BiIn3Sb2Te9 (Cm)

The starting structure is that of Sb2Te3 (R-3m), with 1/2 of the Sb replaced by In and 1/6 of the Sb replaced by Bi in one ordered arrangement.

Method
We optimised the atoms and lattice with plane-wave r2SCAN+D3(BJ) in our DFT code, keeping the symmetry. We then ran the hybrid HSE06+D3(BJ) (our DFT code) and r2SCAN+rVV10+SOC (our DFT code) on the result. For comparison we relaxed it with rVV10 (our DFT code).

Computing times, on virtual CPUs of a shared AMD EPYC server
Method | k-points | One run
r2SCAN+D3(BJ) (our DFT code) | 7×7×7 | 2.8 min on 8 CPUs
r2SCAN+D3(BJ) (VASP) | 7×7×7 | not given
rVV10 (our DFT code) | 7×7×7 | 2 min on 8 CPUs
r2SCAN+rVV10+SOC (our DFT code) | 7×7×7 | 4.8 min on 16 CPUs
HSE12s (our DFT code) | 4×4×4 | 2.3 min on 8 CPUs
HSE06+D3(BJ) (our DFT code) | 4×4×4 | 2.8 min on 8 CPUs
One run is the wall time to compute the 15-atom cell from scratch, at fixed geometry with those k-points, plus any analysis of its bands, orbitals and charges, which differs between methods. Semilocal runs correct the energies, forces and stresses of HSE12s (our DFT code) and HSE06+D3(BJ) (our DFT code) for a coarse k-mesh, and a single run's time leaves them out.

The HSE06+D3(BJ) k-mesh is coarse, which can put its gap about 0.05 eV off. The density of states is a broadened average over interpolated bands, and can be 20% or more from the value at the Fermi level itself.

Structure
data_BiIn3Sb2Te9
_symmetry_space_group_name_H-M 'Cm'
_symmetry_Int_Tables_number 8
_cell_length_a 20.724
_cell_length_b 4.28
_cell_length_c 14.083
_cell_angle_alpha 90
_cell_angle_beta 128.7
_cell_angle_gamma 90
loop_
_atom_site_label
_atom_site_fract_x
_atom_site_fract_y
_atom_site_fract_z
In1 0.1923 0 0.197
In2 0.4707 0 0.1304
In3 0.8006 0 0.798
Sb1 0.1345 0 0.4642
Sb2 0.5331 0 0.8716
Te1 0.9582 0 0.259
Te2 0.7091 0 0.0728
Te3 0.0016 0 0.0071
Te4 0.6199 0 0.5943
Te5 0.3738 0 0.3952
Te6 0.6643 0 0.3245
Te7 0.2949 0 0.9305
Te8 0.0516 0 0.7435
Te9 0.3327 0 0.6782
Bi1 0.8626 0 0.5336

Properties
Property | Method and value
Band gap (eV) | r2SCAN+D3(BJ) gives 0.22, HSE06+D3(BJ) gives 0.39, rVV10 gives 0.00, r2SCAN+rVV10+SOC gives 0.11
Formation energy (eV/atom) | r2SCAN+D3(BJ) gives −0.282, rVV10 gives −0.192
Volume per atom (Å³) | r2SCAN+D3(BJ) gives 32.49, rVV10 gives 33.71
Density of states within 0.4 eV of E_F (states/eV per atom) | rVV10 gives 0.33